SnPb3Ge8 (Cm)

This crystal was derived from SnGe2 (Imma; itself made from Ge by substitution) by replacing 75% of the Sn by Pb in an ordered pattern.

How was it computed?
The DFT code relaxed the cell in PBEsol, with the DFT code's soft PAW datasets, plane waves to 420 eV, Gaussian smearing of 0.1 eV. A copy was also relaxed with the hybrid HSE06 and the machine-learned potential MACE-MPA-0.

Computing times, on virtual CPUs of a shared AMD EPYC server
Method | k-points | One run
PBEsol | 5×5×5 | 2.2 min on 1 CPU
r2SCAN | 5×5×5 | 2.4 min on 1 CPU
HSE06 | 5×5×5 | 98 s on 8 CPUs
MACE-MPA-0 | n/a | under 1 s on 1 CPU
One run is the wall time to compute the 12-atom cell from scratch, at fixed geometry with those k-points, plus any analysis of its bands, orbitals and charges, which differs between methods.

HSE06 tends to make a metal's bands too wide and its moments too large, so a GGA is often nearer to measurement. The density of states is a broadened average over interpolated bands, and can be 20% or more from the value at the Fermi level itself.

Where are the atoms?
{"space_group": "Cm (No. 8)", "abc_angstrom": [7.465, 12.97, 7.477], "angles": [90, 113.01, 90], "sites": [["Ge", "4b", 0.0696, 0.3185, 0.6806], ["Ge", "4b", 0.0679, 0.1823, 0.1806], ["Ge", "4b", 0.4314, 0.3179, 0.8185], ["Ge", "4b", 0.4323, 0.1779, 0.3172], ["Pb", "2a", 0.4644, 0, 0.7985], ["Pb", "2a", 0.9513, 0, 0.2886], ["Pb", "2a", 0.0433, 0, 0.7106], ["Sn", "2a", 0.5386, 0, 0.2085]]}

What does the calculation predict?
Property | PBEsol | HSE06 | MACE-MPA-0
Formation energy (eV/atom) | 0.164 | 0.171 | 0.146
Volume per atom (Å³) | 27.76 | 27.94 | 28.32
Bulk modulus (GPa) | 49 | n/a | 46
Density of states within 0.4 eV of E_F (states/eV per atom) | 0.25 | 0.14 | n/a
Shear modulus (GPa) | 19 | n/a | 16
Debye temperature from elasticity (K) | 186 | n/a | 175

It has no band gap in PBEsol. It has none in HSE06 either.

What is known of its stability?
At 0 K, PBEsol finds no imaginary vibration at the zone centre. In PBEsol it is unstable against its elements.